Ta4C3Si (P63/mmc)

Ta4C3Si was modelled from Nb4C3Si (P63/mmc) by replacing Nb by Ta.

We optimised the atoms and lattice with plane-wave PBEsol, keeping the symmetry. For comparison we relaxed it with the machine-learned potential PET-MAD-S 1.6.

Computing times, on virtual CPUs of a shared Intel Xeon (Granite Rapids) server
Method | k-points | One run
PBEsol | 11×11×1 | 38 s on 1 CPU
r2SCAN | 11×11×1 | 25 s on 1 CPU
PET-MAD-S 1.6 | n/a | 1.1 s on 1 CPU
One run is the wall time to compute the 16-atom cell from scratch, at fixed geometry with those k-points, plus any analysis of its bands, orbitals and charges, which differs between methods.

The density of states is a broadened average over interpolated bands, and can be 20% or more from the value at the Fermi level itself. The formation energy's elemental references include diamond-cubic C.

Property | PBEsol | PET-MAD-S 1.6
Formation energy (eV/atom) | −0.643 | −0.686
Volume per atom (Å³) | 12.22 | 12.31
Bulk modulus (GPa) | 282 | 218
Density of states within 0.4 eV of E_F (states/eV per atom) | 0.37 | n/a
Shear modulus (GPa) | 159 | 111
Debye temperature from elasticity (K) | 496 | 415
Highest phonon at Γ (cm⁻¹) | 675 | 636

It has no band gap in PBEsol, and the states at the Fermi level are mainly Ta d.

At 0 K, PBEsol finds no imaginary vibration at the zone centre.

The crystal is hexagonal, P63/mmc (No. 194), with a = 3.159 Å, c = 22.628 Å. Its sites are C 2a (0, 0, 0), 4f (2/3, 1/3, 0.1132); Si 2c (1/3, 2/3, 1/4); Ta 4f (1/3, 2/3, 0.0576), 4e (0, 0, 0.1653).